Relaxed structures: Ta2O5

Hydrostatic pressure was applied to Ta2O5. The atoms and the lattice relaxed at each pressure.

Ta2O5 (I4/mmm), unstable to distortion according to a learned potential, relaxed in SCAN (VASP):
{"group": "I4/mmm", "cell": {"a": 5.237, "c": 9.535}, "sites": [["O", "2a", 0, 0, 0], ["O", "8f", 0.25, 0.25, 0.25], ["Ta", "4e", 0, 0, 0.197]]}

Ta2O5 (I4/mmm), at 2 GPa, relaxed in PBEsol (VASP):
{"group": "I4/mmm", "cell": {"a": 5.241, "c": 9.5}, "sites": [["O", "2a", 0, 0, 0], ["O", "8f", 0.25, 0.25, 0.25], ["Ta", "4e", 0, 0, 0.1975]]}

Ta2O5 (I4/mmm), at 2 GPa, relaxed in PBE (SIESTA):
{"group": "I4/mmm", "cell": {"a": 5.269, "c": 9.451}, "sites": [["O", "2a", 0, 0, 0], ["O", "8f", 0.25, 0.25, 0.25], ["Ta", "4e", 0, 0, 0.1987]]}

Ta2O5 (I4/mmm), at 4 GPa, relaxed in PBEsol (VASP):
{"group": "I4/mmm", "cell": {"a": 5.232, "c": 9.411}, "sites": [["O", "2a", 0, 0, 0], ["O", "8f", 0.25, 0.25, 0.25], ["Ta", "4e", 0, 0, 0.1984]]}

Ta2O5 (I4/mmm), at 4 GPa, relaxed in PBE (SIESTA):
{"group": "I4/mmm", "cell": {"a": 5.261, "c": 9.354}, "sites": [["O", "2a", 0, 0, 0], ["O", "8f", 0.25, 0.25, 0.25], ["Ta", "4e", 0, 0, 0.1996]]}

Ta2O5 (I4/mmm), at 6 GPa, relaxed in PBEsol (VASP):
{"group": "I4/mmm", "cell": {"a": 5.225, "c": 9.315}, "sites": [["O", "2a", 0, 0, 0], ["O", "8f", 0.25, 0.25, 0.25], ["Ta", "4e", 0, 0, 0.1993]]}

Ta2O5 (I4/mmm), at 6 GPa, relaxed in SCAN (VASP):
{"group": "I4/mmm", "cell": {"a": 5.212, "c": 9.278}, "sites": [["O", "2a", 0, 0, 0], ["O", "8f", 0.25, 0.25, 0.25], ["Ta", "4e", 0, 0, 0.1994]]}

Ta2O5 (I4/mmm), at 6 GPa, relaxed in PBE (SIESTA):
{"group": "I4/mmm", "cell": {"a": 5.255, "c": 9.255}, "sites": [["O", "2a", 0, 0, 0], ["O", "8f", 0.25, 0.25, 0.25], ["Ta", "4e", 0, 0, 0.2007]]}
